Relaxed structures: CdTiO3

A uniaxial stress strained CdTiO3 along [001]. Positive strain is tensile. The atoms and the rest of the lattice relaxed, so that the only stress is the imposed one.

CdTiO3 (Pnma), -1.6% uniaxial strain along [001], relaxed in r2SCAN (VASP):
{"group": "Pnma", "cell": {"a": 5.472, "b": 7.669, "c": 5.237}, "sites": [["Cd", "4c", 0.0439, 0.25, 0.4878], ["O", "4c", 0.0282, 0.75, 0.0904], ["O", "8d", 0.204, 0.5478, 0.7002], ["Ti", "4a", 0, 0, 0]]}

CdTiO3 (Pnma), -1.6% uniaxial strain along [001], relaxed in PBEsol (VASP):
{"group": "Pnma", "cell": {"a": 5.456, "b": 7.645, "c": 5.214}, "sites": [["Cd", "4c", 0.0446, 0.25, 0.4874], ["O", "4c", 0.0286, 0.75, 0.0914], ["O", "8d", 0.2033, 0.5483, 0.6993], ["Ti", "4a", 0, 0, 0]]}

CdTiO3 (Pnma), -0.8% uniaxial strain along [001], relaxed in r2SCAN (VASP):
{"group": "Pnma", "cell": {"a": 5.455, "b": 7.654, "c": 5.28}, "sites": [["Cd", "4c", 0.0421, 0.25, 0.4893], ["O", "4c", 0.0282, 0.75, 0.0903], ["O", "8d", 0.2041, 0.5475, 0.7009], ["Ti", "4a", 0, 0, 0]]}

CdTiO3 (Pnma), -0.8% uniaxial strain along [001], relaxed in PBEsol (VASP):
{"group": "Pnma", "cell": {"a": 5.438, "b": 7.631, "c": 5.256}, "sites": [["Cd", "4c", 0.0427, 0.25, 0.489], ["O", "4c", 0.0286, 0.75, 0.0912], ["O", "8d", 0.2032, 0.548, 0.6998], ["Ti", "4a", 0, 0, 0]]}

CdTiO3 (Pnma), +0.8% uniaxial strain along [001], relaxed in r2SCAN (VASP):
{"group": "Pnma", "cell": {"a": 5.421, "b": 7.628, "c": 5.365}, "sites": [["Cd", "4c", 0.0384, 0.25, 0.4925], ["O", "4c", 0.0281, 0.75, 0.0898], ["O", "8d", 0.2037, 0.5467, 0.7015], ["Ti", "4a", 0, 0, 0]]}

CdTiO3 (Pnma), +0.8% uniaxial strain along [001], relaxed in PBEsol (VASP):
{"group": "Pnma", "cell": {"a": 5.402, "b": 7.606, "c": 5.341}, "sites": [["Cd", "4c", 0.0391, 0.25, 0.4923], ["O", "4c", 0.0287, 0.75, 0.0905], ["O", "8d", 0.2026, 0.5472, 0.7003], ["Ti", "4a", 0, 0, 0]]}

CdTiO3 (Pnma), +1.6% uniaxial strain along [001], relaxed in r2SCAN (VASP):
{"group": "Pnma", "cell": {"a": 5.404, "b": 7.617, "c": 5.407}, "sites": [["Cd", "4c", 0.0366, 0.25, 0.4941], ["O", "4c", 0.0281, 0.75, 0.0892], ["O", "8d", 0.2034, 0.5462, 0.7016], ["Ti", "4a", 0, 0, 0]]}

CdTiO3 (Pnma), +1.6% uniaxial strain along [001], relaxed in PBEsol (VASP):
{"group": "Pnma", "cell": {"a": 5.383, "b": 7.595, "c": 5.383}, "sites": [["Cd", "4c", 0.0373, 0.25, 0.4939], ["O", "4c", 0.0287, 0.75, 0.09], ["O", "8d", 0.2022, 0.5467, 0.7004], ["Ti", "4a", 0, 0, 0]]}

CdTiO3 (Pnma), +1.6% uniaxial strain along [001], other dimensions held, relaxed in r2SCAN (VASP):
{"group": "Pnma", "cell": {"a": 5.439, "b": 7.641, "c": 5.407}, "sites": [["Cd", "4c", 0.037, 0.25, 0.4932], ["O", "4c", 0.0281, 0.75, 0.0895], ["O", "8d", 0.2042, 0.5465, 0.7022], ["Ti", "4a", 0, 0, 0]]}

CdTiO3 (Pnma), +1.6% uniaxial strain along [001], other dimensions held, relaxed in PBEsol (VASP):
{"group": "Pnma", "cell": {"a": 5.42, "b": 7.618, "c": 5.383}, "sites": [["Cd", "4c", 0.0378, 0.25, 0.493], ["O", "4c", 0.0288, 0.75, 0.0903], ["O", "8d", 0.2032, 0.5469, 0.7011], ["Ti", "4a", 0, 0, 0]]}
